Relaxed structures: Hf5Ti3C8

In Hf5Ti3C8, one C atom in 24 (site 4 of 8) was replaced by B, N or Cl. All runs used one cell of 48 atoms, in which the atoms and the lattice relaxed.

Hf5Ti3C8 (Cm), relaxed in r2SCAN:
{"group": "Cm", "cell": {"a": 5.562, "b": 3.211, "c": 20.925, "beta": 95.07}, "sites": [["C", "2a", 0.0622, 0.5, 0.6867], ["C", "2a", 0.0643, 0, 0.1928], ["C", "2a", 0.1856, 0, 0.5569], ["C", "2a", 0.1879, 0.5, 0.0637], ["C", "2a", 0.3091, 0.5, 0.4274], ["C", "2a", 0.3153, 0, 0.9459], ["C", "2a", 0.4367, 0, 0.3101], ["C", "2a", 0.4388, 0.5, 0.8164], ["Hf", "2a", 0.1272, 0.5, 0.8815], ["Hf", "2a", 0.2506, 0, 0.7516], ["Hf", "2a", 0.3739, 0.5, 0.6217], ["Hf", "2a", 0.3761, 0, 0.1283], ["Hf", "2a", 0.4972, 0, 0.4918], ["Ti", "2a", 0.0017, 0, 0.0049], ["Ti", "2a", 0.1227, 0, 0.3684], ["Ti", "2a", 0.2505, 0.5, 0.2517]]}

Hf5Ti3C8 (Cm), relaxed in PBEsol:
{"group": "Cm", "cell": {"a": 5.521, "b": 3.188, "c": 20.755, "beta": 95.07}, "sites": [["C", "2a", 0.0611, 0, 0.1834], ["C", "2a", 0.0634, 0.5, 0.69], ["C", "2a", 0.1845, 0.5, 0.0535], ["C", "2a", 0.1911, 0, 0.5732], ["C", "2a", 0.3121, 0, 0.9364], ["C", "2a", 0.3145, 0.5, 0.4434], ["C", "2a", 0.4356, 0.5, 0.8068], ["C", "2a", 0.4378, 0, 0.3134], ["Hf", "2a", 0.0029, 0.5, 0.5086], ["Hf", "2a", 0.1238, 0.5, 0.8715], ["Hf", "2a", 0.1262, 0, 0.3785], ["Hf", "2a", 0.2494, 0.5, 0.2483], ["Hf", "2a", 0.3727, 0, 0.1181], ["Ti", "2a", 0.2494, 0, 0.7483], ["Ti", "2a", 0.3774, 0.5, 0.6319], ["Ti", "2a", 0.4982, 0.5, 0.9948]]}

B substituting for C (site 4 of 8) in Hf5Ti3C8 (Cm), 1 in 24, relaxed in r2SCAN:
48
Lattice="0.0001 5.5655 -0.0003 4.82 2.7828 -0.0005 -1.605 -0.9266 -20.8952" pbc="T T T"
C 0.001 0.001 -19.77
C 1.608 2.784 -19.771
C 3.215 5.567 -19.771
Hf 1.608 0.928 -18.429
Hf 0.001 3.711 -18.43
Hf 3.215 3.712 -18.43
C -0.001 1.857 -17.072
C 1.61 4.64 -17.072
C 3.215 7.419 -17.072
Hf 0.001 0.001 -15.725
Hf 1.608 2.784 -15.725
Hf 3.215 5.566 -15.718
C 1.604 0.931 -14.367
C 0.005 3.714 -14.367
C 3.215 3.706 -14.367
Hf 0.028 1.84 -13.016
Hf 3.214 1.887 -13.017
Hf 1.581 4.623 -13.016
C 0.001 0.001 -11.638
C 1.608 2.783 -11.638
B 3.214 5.566 -11.637
Hf 1.581 0.943 -10.251
Hf 0.027 3.726 -10.251
Hf 3.214 3.68 -10.252
C 0.006 1.853 -8.915
C 3.214 1.861 -8.916
C 1.603 4.636 -8.915
Ti 0.001 0 -7.68
Ti 1.607 2.783 -7.681
Ti 3.214 5.566 -7.685
C -0.002 3.709 -6.468
C 3.214 3.714 -6.468
C 1.61 6.492 -6.468
Ti 3.214 7.42 -5.25
Ti 0 1.856 -5.25
Ti 1.608 4.639 -5.25
C 0 0 -4.022
C 1.607 2.783 -4.022
C 3.213 5.566 -4.022
Hf 1.607 0.928 -2.679
Hf 0 3.71 -2.679
Hf 3.214 3.711 -2.679
C 0 1.855 -1.33
C 3.214 1.855 -1.33
C 1.607 4.638 -1.33
Ti 0 0 -0.106
Ti 1.606 2.783 -0.106
Ti 3.214 5.566 -0.107

B substituting for C (site 4 of 8) in Hf5Ti3C8 (Cm), 1 in 24, relaxed in PBEsol:
48
Lattice="0.0002 5.5244 -0.0005 4.7847 2.7624 -0.001 -1.5915 -0.9188 -20.7286" pbc="T T T"
C 0.003 0.002 -19.624
C 1.598 2.764 -19.625
C 3.193 5.527 -19.625
Hf 1.598 0.922 -18.291
Hf 0.003 3.685 -18.291
Hf 3.193 3.685 -18.291
C 0.001 1.844 -16.94
C 1.6 4.607 -16.941
C 3.193 7.365 -16.941
Hf 0.003 0.001 -15.604
Hf 1.598 2.764 -15.605
Hf 3.192 5.526 -15.597
C 1.594 0.924 -14.25
C 0.006 3.686 -14.25
C 3.192 3.68 -14.251
Hf 0.031 1.826 -12.912
Hf 3.192 1.876 -12.913
Hf 1.568 4.588 -12.913
C 0.002 0.001 -11.54
C 1.597 2.763 -11.54
B 3.192 5.526 -11.538
Hf 1.568 0.938 -10.158
Hf 0.03 3.7 -10.158
Hf 3.191 3.651 -10.159
C 0.005 1.84 -8.833
C 3.191 1.847 -8.833
C 1.593 4.602 -8.833
Ti 0.001 0 -7.61
Ti 1.596 2.763 -7.61
Ti 3.191 5.525 -7.617
C -0.002 3.682 -6.414
C 3.191 3.687 -6.415
C 1.599 6.444 -6.415
Ti 0 1.843 -5.208
Ti 1.596 4.605 -5.208
Ti 3.191 7.365 -5.209
C 0.001 0.001 -3.998
C 1.596 2.763 -3.998
C 3.19 5.525 -3.999
Hf 1.596 0.921 -2.661
Hf 0 3.683 -2.661
Hf 3.19 3.684 -2.661
C 0 1.842 -1.318
C 3.19 1.842 -1.319
C 1.595 4.604 -1.319
Ti 0 0 -0.111
Ti 1.595 2.763 -0.112
Ti 3.19 5.525 -0.113

N substituting for C (site 4 of 8) in Hf5Ti3C8 (Cm), 1 in 24, relaxed in r2SCAN:
48
Lattice="-0.0002 5.5576 0.0001 4.8127 2.7786 0.0001 -1.6047 -0.9265 -20.8185" pbc="T T T"
C -0.001 0 -19.688
C 1.604 2.778 -19.688
C 3.208 5.557 -19.687
Hf 1.604 0.926 -18.357
Hf -0.001 3.705 -18.357
Hf 3.208 3.705 -18.357
C 0.001 1.851 -16.986
C 3.208 1.854 -16.985
C 1.602 4.63 -16.985
Hf 0 0 -15.658
Hf 1.604 2.778 -15.658
Hf 3.208 5.557 -15.652
C 1.604 0.926 -14.274
C -0.001 3.705 -14.274
C 3.208 3.705 -14.274
Hf 0.002 1.851 -12.95
Hf 3.208 1.855 -12.95
Hf 1.601 4.63 -12.95
C 0 0 -11.595
C 1.604 2.779 -11.595
N 3.208 5.557 -11.595
Hf 1.602 0.927 -10.225
Hf 0.001 3.706 -10.226
Hf 3.208 3.703 -10.225
C -0.001 1.853 -8.921
C 1.605 4.632 -8.921
C 3.208 7.409 -8.921
Ti 0 0 -7.66
Ti 1.604 2.779 -7.66
Ti 3.208 5.557 -7.666
C 1.602 0.928 -6.469
C 0.002 3.706 -6.47
C 3.208 3.702 -6.469
Ti 0 1.853 -5.235
Ti 3.209 1.852 -5.235
Ti 1.605 4.632 -5.235
C 0 0 -4.02
C 1.604 2.779 -4.02
C 3.208 5.557 -4.022
Hf 1.604 0.926 -2.67
Hf 0 3.705 -2.67
Hf 3.208 3.705 -2.67
C 0 1.852 -1.324
C 3.208 1.853 -1.324
C 1.604 4.631 -1.324
Ti 0 0 -0.104
Ti 1.604 2.779 -0.104
Ti 3.208 5.557 -0.104

N substituting for C (site 4 of 8) in Hf5Ti3C8 (Cm), 1 in 24, relaxed in PBEsol:
48
Lattice="-0.0004 5.5182 0.0002 4.7782 2.7587 0.0004 -1.5941 -0.9204 -20.6476" pbc="T T T"
C -0.001 -0.001 -19.54
C 1.591 2.758 -19.54
C 3.184 5.517 -19.539
Hf 1.592 0.919 -18.211
Hf -0.002 3.678 -18.211
Hf 3.184 3.678 -18.211
C 0 1.838 -16.853
C 3.184 1.84 -16.853
C 1.59 4.597 -16.853
Hf -0.001 -0.001 -15.528
Hf 1.591 2.758 -15.528
Hf 3.184 5.517 -15.523
C 1.592 0.919 -14.159
C -0.001 3.678 -14.159
C 3.184 3.678 -14.159
Hf -0.001 1.839 -12.838
Hf 3.185 1.839 -12.838
Hf 1.592 4.598 -12.838
C -0.001 0 -11.493
C 1.592 2.758 -11.493
N 3.184 5.517 -11.493
Hf -0.002 3.678 -10.136
Hf 3.185 3.679 -10.136
Hf 1.593 6.437 -10.136
C -0.002 1.839 -8.829
C 1.593 4.599 -8.829
C 3.184 7.356 -8.829
Ti 0 0 -7.594
Ti 1.592 2.759 -7.594
Ti 3.185 5.518 -7.598
C 1.59 0.921 -6.409
C 0.002 3.68 -6.41
C 3.185 3.676 -6.409
Ti -0.001 1.839 -5.196
Ti 3.185 1.839 -5.195
Ti 1.593 4.599 -5.195
C 0 0 -3.994
C 1.592 2.759 -3.994
C 3.185 5.518 -3.995
Hf 1.593 0.919 -2.652
Hf 0 3.679 -2.652
Hf 3.185 3.678 -2.652
C 0 1.839 -1.313
C 3.185 1.839 -1.313
C 1.592 4.598 -1.313
Ti 0 0 -0.108
Ti 1.592 2.759 -0.108
Ti 3.185 5.518 -0.108

Cl substituting for C (site 4 of 8) in Hf5Ti3C8 (Cm), 1 in 24, relaxed in r2SCAN:
48
Lattice="0.0005 5.6022 -0.0001 4.8524 2.8016 -0.0001 -1.6172 -0.9337 -20.9283" pbc="T T T"
C 0 0.001 -19.816
C 1.618 2.801 -19.816
C 3.236 5.603 -19.812
Hf -0.001 3.734 -18.51
Hf 3.235 3.737 -18.51
Hf 1.62 6.535 -18.51
C 0.004 1.865 -17.121
C 3.235 1.872 -17.121
C 1.614 4.666 -17.122
Hf 0 0 -15.851
Hf 1.617 2.801 -15.851
Hf 3.235 5.602 -15.809
C -0.023 3.722 -14.404
C 3.235 3.762 -14.404
C 1.641 6.523 -14.404
Hf 0.131 1.792 -13.161
Hf 3.235 2.018 -13.161
Hf 1.487 4.593 -13.161
C 0 0 -11.661
C 1.618 2.801 -11.661
Cl 3.235 5.603 -11.65
Hf 1.491 1.007 -10.127
Hf 3.236 3.589 -10.128
Hf 0.127 3.808 -10.127
C -0.033 1.887 -8.917
C 1.651 4.688 -8.916
C 3.236 7.432 -8.917
Ti 0.001 0 -7.587
Ti 1.618 2.802 -7.587
Ti 3.236 5.603 -7.641
C 1.609 0.939 -6.458
C 0.009 3.74 -6.458
C 3.235 3.725 -6.458
Ti -0.003 1.87 -5.212
Ti 1.621 4.671 -5.212
Ti 3.236 7.466 -5.212
C 0 0 -4.012
C 1.618 2.801 -4.012
C 3.236 5.603 -4.019
Hf 1.616 0.935 -2.671
Hf 0.002 3.736 -2.67
Hf 3.235 3.734 -2.671
C 0 1.868 -1.329
C 1.618 4.669 -1.329
C 3.236 7.469 -1.329
Ti 0 0.002 -0.124
Ti 1.619 2.8 -0.124
Ti 3.234 5.601 -0.126

Cl substituting for C (site 4 of 8) in Hf5Ti3C8 (Cm), 1 in 24, relaxed in PBEsol:
48
Lattice="0.0007 5.5594 0 4.8157 2.7803 0.0001 -1.6054 -0.9269 -20.7562" pbc="T T T"
C 0 0 -19.669
C 1.605 2.78 -19.669
C 3.211 5.56 -19.666
Hf -0.001 3.706 -18.359
Hf 3.21 3.708 -18.359
Hf 1.607 6.485 -18.359
C 0.004 1.851 -16.992
C 3.21 1.857 -16.992
C 1.602 4.631 -16.992
Hf 0 0 -15.713
Hf 1.605 2.78 -15.713
Hf 3.211 5.56 -15.682
C -0.022 3.693 -14.293
C 3.21 3.733 -14.293
C 1.629 6.473 -14.293
Hf 0.119 1.784 -13.046
Hf 3.21 1.991 -13.046
Hf 1.486 4.564 -13.046
C 0 0 -11.558
C 1.605 2.78 -11.558
Cl 3.211 5.56 -11.547
Hf 1.489 0.994 -10.042
Hf 3.211 3.573 -10.042
Hf 0.117 3.773 -10.042
C -0.031 1.871 -8.819
C 1.637 4.651 -8.819
C 3.211 7.377 -8.819
Ti 3.211 5.56 -7.569
Ti 0 0 -7.528
Ti 1.606 2.78 -7.528
C 1.598 0.931 -6.395
C 0.007 3.71 -6.395
C 3.211 3.699 -6.395
Ti -0.003 1.855 -5.174
Ti 1.608 4.634 -5.174
Ti 3.211 7.41 -5.174
C 0 0 -3.985
C 1.606 2.78 -3.985
C 3.211 5.56 -3.99
Hf 1.604 0.927 -2.653
Hf 0.001 3.707 -2.652
Hf 3.211 3.706 -2.653
C 0 1.853 -1.318
C 3.211 1.853 -1.318
C 1.606 4.633 -1.318
Ti 0 0.001 -0.126
Ti 1.607 2.779 -0.126
Ti 3.21 5.559 -0.128
